Trigonal Ba2SrNb3O9 from first principles

This crystal was modelled from Ba2SrTi3O9 (P-3m1; itself made from BaTiO3 by substitution) by replacing Ti by Nb.

Method
VASP relaxed the cell in PBE, with PBE PAW potentials (O, Sr_sv, Nb_sv, Ba_sv), a 520 eV cutoff, Gaussian smearing of 0.1 eV. A copy was also relaxed with the machine-learned potential SevenNet-l3i5.

Computing times, on virtual CPUs of a shared server
Method | k-points | One run
PBE (VASP) | 7×7×5 | 4.8 min on 2 CPUs
SevenNet-l3i5 | n/a | 1.3 s on 1 CPU
One run is the wall time to compute the 15-atom cell from scratch, at fixed geometry with those k-points, plus any analysis of its bands, orbitals and charges, which differs between methods.

The density of states is a broadened average over interpolated bands, and can be 20% or more from the value at the Fermi level itself.

Structure
The crystal is trigonal (P-3m1). Its primitive cell in extended XYZ format, in Å:
15
Lattice="5.81 0 0 -2.905 5.0316 0 0 0 7.1071" pbc="T T T"
O 1.464 4.2 2.346
O 2.905 0 0
O -1.464 4.2 2.346
O 1.441 0.832 4.761
O 0 1.664 2.346
O 4.369 0.832 4.761
O -1.452 2.516 0
O 2.905 3.368 4.761
O 1.452 2.516 0
Nb 0 3.354 1.175
Nb 0 0 3.554
Nb 2.905 1.677 5.932
Sr 0 0 0
Ba 2.905 1.677 2.365
Ba 0 3.354 4.742

Stability
At 0 K, SevenNet-l3i5 finds no imaginary vibration in a supercell of 60 atoms.

Properties
Property | Method and value
Formation energy (eV/atom) | PBE gives −2.853, SevenNet-l3i5 gives −2.762
Volume per atom (Å³) | PBE gives 13.85, SevenNet-l3i5 gives 14.13
Bulk modulus (GPa) | SevenNet-l3i5 gives 168
Density of states within 0.4 eV of E_F (states/eV per atom) | PBE gives 0.26

It has no band gap in PBE, and the states at the Fermi level are mainly Nb d.